Relaxed structures: Mg4NiCu2

One point defect at a time was put into Mg4NiCu2: Mg-on-Ni antisite; Cu interstitial. The perfect cell has 28 atoms. Its lattice was held, and the atoms relaxed.

A neutral Mg-on-Ni antisite in Mg4NiCu2 (R-3m), 28-atom cell, relaxed in r2SCAN:
{"group": "R-3m", "cell": {"a": 8.715, "c": 21.174}, "sites": [["Cu", "6c", 0, 0, 0.2555], ["Cu", "18h", 0.001, 0.5005, 0.7415], ["Mg", "3a", 0, 0, 0], ["Mg", "6c", 0, 0, 0.1332], ["Mg", "6c", 0, 0, 0.377], ["Mg", "18h", 0.0061, 0.503, 0.1268], ["Mg", "18h", 0.0144, 0.5072, 0.3821], ["Ni", "9e", 0, 0.5, 0]]}

A neutral Mg-on-Ni antisite in Mg4NiCu2 (R-3m), 28-atom cell, relaxed in PBEsol:
{"group": "R-3m", "cell": {"a": 8.696, "c": 21.032}, "sites": [["Cu", "6c", 0, 0, 0.256], ["Cu", "18h", 0.0008, 0.5004, 0.741], ["Mg", "3a", 0, 0, 0], ["Mg", "6c", 0, 0, 0.1334], ["Mg", "6c", 0, 0, 0.3777], ["Mg", "18h", 0.006, 0.503, 0.1273], ["Mg", "18h", 0.0138, 0.5069, 0.3831], ["Ni", "9e", 0, 0.5, 0]]}

A neutral Cu interstitial in Mg4NiCu2 (R-3m), 28-atom cell, relaxed in r2SCAN:
{"group": "R-3m", "cell": {"a": 8.715, "c": 21.174}, "sites": [["Cu", "3b", 0, 0, 0.5], ["Cu", "6c", 0, 0, 0.255], ["Cu", "18h", 0.008, 0.504, 0.2552], ["Mg", "6c", 0, 0, 0.1255], ["Mg", "6c", 0, 0, 0.3744], ["Mg", "18h", 0.002, 0.501, 0.6226], ["Mg", "18h", 0.0051, 0.5026, 0.8739], ["Ni", "3a", 0, 0, 0], ["Ni", "9e", 0, 0.5, 0]]}

A neutral Cu interstitial in Mg4NiCu2 (R-3m), 28-atom cell, relaxed in PBEsol:
{"group": "R-3m", "cell": {"a": 8.696, "c": 21.032}, "sites": [["Cu", "3b", 0, 0, 0.5], ["Cu", "6c", 0, 0, 0.2549], ["Cu", "18h", 0.0086, 0.5043, 0.2554], ["Mg", "6c", 0, 0, 0.1257], ["Mg", "6c", 0, 0, 0.3744], ["Mg", "18h", 0.0022, 0.5011, 0.6218], ["Mg", "18h", 0.0056, 0.5028, 0.8735], ["Ni", "3a", 0, 0, 0], ["Ni", "9e", 0, 0.5, 0]]}
